Relaxed structures: YCo5

Shear strain was applied to YCo5 between [11-20] and [1-100]. The strain is the decrease of the right angle between them, in hundredths of a radian. Only the atoms relaxed in the strained cells.

YCo5 (P6/mmm), +0.75% shear strain between [11-20] and [1-100], spin-polarized, relaxed in PBEsol (VASP):
{"group": "P2/m", "cell": {"a": 4.813, "b": 3.892, "c": 4.828, "beta": 119.68}, "sites": [["Co", "1e", 0.5, 0.5, 0], ["Co", "1f", 0, 0.5, 0.5], ["Co", "1h", 0.5, 0.5, 0.5], ["Co", "2m", 0.3334, 0, 0.6654], ["Y", "1a", 0, 0, 0]]}

YCo5 (P6/mmm), +1.5% shear strain between [11-20] and [1-100], spin-polarized, relaxed in PBEsol (VASP):
{"group": "P2/m", "cell": {"a": 4.797, "b": 3.892, "c": 4.828, "beta": 119.35}, "sites": [["Co", "1e", 0.5, 0.5, 0], ["Co", "1f", 0, 0.5, 0.5], ["Co", "1h", 0.5, 0.5, 0.5], ["Co", "2m", 0.3333, 0, 0.6635], ["Y", "1a", 0, 0, 0]]}

YCo5 (P6/mmm), +2.25% shear strain between [11-20] and [1-100], spin-polarized, relaxed in PBEsol (VASP):
{"group": "P2/m", "cell": {"a": 4.781, "b": 3.892, "c": 4.829, "beta": 119.03}, "sites": [["Co", "1e", 0.5, 0.5, 0], ["Co", "1f", 0, 0.5, 0.5], ["Co", "1h", 0.5, 0.5, 0.5], ["Co", "2m", 0.3332, 0, 0.662], ["Y", "1a", 0, 0, 0]]}
